Relaxed structures: AlCu

In AlCu, every Cu atom was replaced by Co or Ag. Each began in the structure of AlCu, and the atoms and the lattice relaxed within its symmetry.

AlCu (P4/nmm), unstable to distortion according to a learned potential, relaxed in RPBE (VASP):
{"group": "P4/nmm", "origin": 2, "cell": {"a": 3.277, "c": 5.281}, "sites": [["Al", "2c", 0.25, 0.25, 0.354], ["Cu", "2c", 0.25, 0.25, 0.866]]}

AlCo (P4/nmm), spin-polarized, unstable to distortion according to a learned potential, relaxed in PBEsol (GPAW):
{"group": "P4/nmm", "origin": 2, "cell": {"a": 2.994, "c": 5.44}, "sites": [["Al", "2c", 0.25, 0.25, 0.3434], ["Co", "2c", 0.25, 0.25, 0.8646]]}

AlCo (P4/nmm), spin-polarized, unstable to distortion according to a learned potential, relaxed in RPBE (VASP):
{"group": "P4/nmm", "origin": 2, "cell": {"a": 3.053, "c": 5.509}, "sites": [["Al", "2c", 0.25, 0.25, 0.3452], ["Co", "2c", 0.25, 0.25, 0.8644]]}

AlAg (P4/nmm), unstable to distortion according to a learned potential, relaxed in PBEsol (GPAW):
{"group": "P4/nmm", "origin": 2, "cell": {"a": 3.439, "c": 5.504}, "sites": [["Ag", "2c", 0.25, 0.25, 0.8572], ["Al", "2c", 0.25, 0.25, 0.3622]]}

AlAg (P4/nmm), unstable to distortion according to a learned potential, relaxed in RPBE (VASP):
{"group": "P4/nmm", "origin": 2, "cell": {"a": 3.517, "c": 5.646}, "sites": [["Ag", "2c", 0.25, 0.25, 0.8553], ["Al", "2c", 0.25, 0.25, 0.3654]]}

AlAg (P4/nmm), held on the lattice of AlCu, relaxed in PBEsol (GPAW):
{"group": "P4/nmm", "origin": 2, "cell": {"a": 3.205, "c": 5.191}, "sites": [["Ag", "2c", 0.25, 0.25, 0.8582], ["Al", "2c", 0.25, 0.25, 0.3659]]}

AlAg (P4/nmm), held on the lattice of AlCu, relaxed in RPBE (VASP):
{"group": "P4/nmm", "origin": 2, "cell": {"a": 3.277, "c": 5.281}, "sites": [["Ag", "2c", 0.25, 0.25, 0.8573], ["Al", "2c", 0.25, 0.25, 0.3671]]}
